Relaxed structures: K

Films of K with (111) faces were cut to different thicknesses. Each has the bulk's composition, and bare surfaces. The in-plane lattice was held at the bulk's, and all atoms relaxed.

K (Im-3m), relaxed in PBE (VASP):
{"group": "Im-3m", "cell": {"a": 5.279}, "sites": [["K", "2a", 0, 0, 0]]}

The (111) surface of K (Im-3m), 7.6 Å film, relaxed in PBE (VASP):
5
Lattice="7.4654 0 0 -3.7327 6.4652 0 0 0 19.0497" pbc="T T F"
K 0 4.31 6.582
K 3.733 2.155 8.054
K 0 0 9.525
K 0 4.31 10.996
K 3.733 2.155 12.467

The (111) surface of K (Im-3m), 7.6 Å film, relaxed in revPBE (SIESTA):
5
Lattice="7.2485 0 0 -3.6242 6.2774 0 0 0 19.0497" pbc="T T F"
K 0 4.185 6.655
K 3.624 2.092 8.091
K 0 0 9.525
K 0 4.185 10.959
K 3.624 2.092 12.395

The (111) surface of K (Im-3m), 12.1 Å film, relaxed in PBE (VASP):
8
Lattice="7.4654 0 0 -3.7327 6.4652 0 0 0 23.587" pbc="T T F"
K 0 4.31 6.618
K 3.733 2.155 8.068
K 0 0 9.391
K 0 4.31 11.047
K 3.733 2.155 12.54
K 0 0 14.196
K 0 4.31 15.519
K 3.733 2.155 16.969

The (111) surface of K (Im-3m), 12.1 Å film, relaxed in revPBE (SIESTA):
8
Lattice="7.2485 0 0 -3.6242 6.2774 0 0 0 23.587" pbc="T T F"
K 0 4.185 6.853
K 3.624 2.092 8.211
K 0 0 9.499
K 0 4.185 11.063
K 3.624 2.092 12.524
K 0 0 14.088
K 0 4.185 15.376
K 3.624 2.092 16.734

The (111) surface of K (Im-3m), 16.6 Å film, relaxed in PBE (VASP):
11
Lattice="7.4654 0 0 -3.7327 6.4652 0 0 0 28.1243" pbc="T T F"
K 0 4.31 6.665
K 3.733 2.155 8.08
K 0 0 9.391
K 0 4.31 11.123
K 3.733 2.155 12.56
K 0 0 14.062
K 0 4.31 15.564
K 3.733 2.155 17.001
K 0 0 18.733
K 0 4.31 20.044
K 3.733 2.155 21.46

The (111) surface of K (Im-3m), 16.6 Å film, relaxed in revPBE (SIESTA):
11
Lattice="7.2485 0 0 -3.6242 6.2774 0 0 0 28.1243" pbc="T T F"
K 0 4.185 6.94
K 3.624 2.092 8.285
K 0 0 9.524
K 0 4.185 11.188
K 3.624 2.092 12.623
K 0 0 14.062
K 0 4.185 15.502
K 3.624 2.092 16.936
K 0 0 18.6
K 0 4.185 19.839
K 3.624 2.092 21.184

The (111) surface of K (Im-3m), 21.2 Å film, relaxed in PBE (VASP):
14
Lattice="7.4654 0 0 -3.7327 6.4652 0 0 0 32.6616" pbc="T T F"
K 0 4.31 6.657
K 3.733 2.155 8.118
K 0 0 9.37
K 0 4.31 11.095
K 3.733 2.155 12.579
K 0 0 14.033
K 0 4.31 15.595
K 3.733 2.155 17.067
K 0 0 18.629
K 0 4.31 20.083
K 3.733 2.155 21.567
K 0 0 23.292
K 0 4.31 24.544
K 3.733 2.155 26.005

The (111) surface of K (Im-3m), 21.2 Å film, relaxed in revPBE (SIESTA):
14
Lattice="7.2485 0 0 -3.6242 6.2774 0 0 0 32.6616" pbc="T T F"
K 0 4.185 7.017
K 3.624 2.092 8.379
K 0 0 9.6
K 0 4.185 11.254
K 3.624 2.092 12.692
K 0 0 14.095
K 0 4.185 15.611
K 3.624 2.092 17.05
K 0 0 18.567
K 0 4.185 19.97
K 3.624 2.092 21.408
K 0 0 23.062
K 0 4.185 24.283
K 3.624 2.092 25.644
